Sb4Se4Br3Cl (Cm)

This crystal was modelled from SbSeCl (P63mc) by replacing 75% of the Cl by Br in an ordered pattern.

How was it computed?
Structure relaxed by r2SCAN+D3(BJ) in our DFT code. Also run on that structure: the hybrid HSE06+D3(BJ) (VASP).

Computing times, on virtual CPUs of a shared AMD EPYC server
Method | k-points | One run
r2SCAN+D3(BJ) (our DFT code) | 6×6×6 | 2.2 min on 2 CPUs
r2SCAN+D3(BJ)-ATM (our DFT code) | 6×6×6 | 2.8 min on 2 CPUs
HSE06+D3(BJ) (VASP) | 3×3×3 | not given
One run is the wall time to compute the 12-atom cell from scratch, at fixed geometry with those k-points, plus any analysis of its bands, orbitals and charges, which differs between methods.

Spin-orbit coupling is left out of the properties listed below, though the crystal holds Sb. The formation energy's elemental references include the Br2 molecule.

Where are the atoms?
{"space_group": "Cm (No. 8)", "abc_angstrom": [26.393, 4.009, 6.939], "angles": [90, 105.22, 90], "sites": [["Br", "2a", 0.0741, 0, 0.0781], ["Cl", "2a", 0.5667, 0, 0.5631], ["Br", "2a", 0.3213, 0, 0.3192], ["Br", "2a", 0.8221, 0, 0.8234], ["Se", "2a", 0.1857, 0, 0.8502], ["Se", "2a", 0.6866, 0, 0.3552], ["Se", "2a", 0.9385, 0, 0.2737], ["Se", "2a", 0.439, 0, 0.771], ["Sb", "2a", 0.9988, 0, 0.6645], ["Sb", "2a", 0.4988, 0, 0.1672], ["Sb", "2a", 0.7455, 0, 0.0781], ["Sb", "2a", 0.2466, 0, 0.5801]]}

What does the calculation predict?
Property | Method and value
Band gap (eV) | r2SCAN+D3(BJ) gives 1.09, HSE06+D3(BJ) gives 1.37
Formation energy (eV/atom) | r2SCAN+D3(BJ) gives −0.557
Volume per atom (Å³) | r2SCAN+D3(BJ) gives 29.52

In r2SCAN+D3(BJ) the gap is nearly direct in this ordered cell; the conduction edge is mainly Sb p.

What is known of its stability?
At 0 K, r2SCAN+D3(BJ) finds no imaginary vibration at the zone centre.